Relaxed structures: Y3Ag2Al

In Y3Ag2Al, a fraction x of the Al atoms was replaced by Ga. Every composition used one cell of 12 atoms with 2 of these sites, and the atoms and the lattice relaxed.

Y3Ag2Al (P4/mmm), relaxed in r2SCAN+rVV10:
{"group": "P4/mmm", "cell": {"a": 3.59, "c": 10.913}, "sites": [["Ag", "2h", 0.5, 0.5, 0.1703], ["Al", "1d", 0.5, 0.5, 0.5], ["Y", "1a", 0, 0, 0], ["Y", "2g", 0, 0, 0.333]]}

Y6Ag4AlGa (I4/mmm), relaxed in PBEsol:
{"group": "I4/mmm", "cell": {"a": 5.029, "c": 21.634}, "sites": [["Ag", "4e", 0, 0, 0.1643], ["Ag", "4e", 0, 0, 0.3347], ["Al", "2a", 0, 0, 0], ["Ga", "2b", 0, 0, 0.5], ["Y", "4d", 0, 0.5, 0.25], ["Y", "8g", 0, 0.5, 0.0823]]}

Y6Ag4AlGa (I4/mmm), relaxed in r2SCAN+rVV10:
{"group": "I4/mmm", "cell": {"a": 5.074, "c": 21.725}, "sites": [["Ag", "4e", 0, 0, 0.1643], ["Ag", "4e", 0, 0, 0.3345], ["Al", "2a", 0, 0, 0], ["Ga", "2b", 0, 0, 0.5], ["Y", "4d", 0, 0.5, 0.25], ["Y", "8g", 0, 0.5, 0.0824]]}

Y3Ag2Ga (P4/mmm), relaxed in PBEsol:
{"group": "P4/mmm", "cell": {"a": 3.55, "c": 10.783}, "sites": [["Ag", "2h", 0.5, 0.5, 0.1703], ["Ga", "1d", 0.5, 0.5, 0.5], ["Y", "1a", 0, 0, 0], ["Y", "2g", 0, 0, 0.3378]]}

Y3Ag2Ga (P4/mmm), relaxed in r2SCAN+rVV10:
{"group": "P4/mmm", "cell": {"a": 3.582, "c": 10.822}, "sites": [["Ag", "2h", 0.5, 0.5, 0.1701], ["Ga", "1d", 0.5, 0.5, 0.5], ["Y", "1a", 0, 0, 0], ["Y", "2g", 0, 0, 0.3375]]}
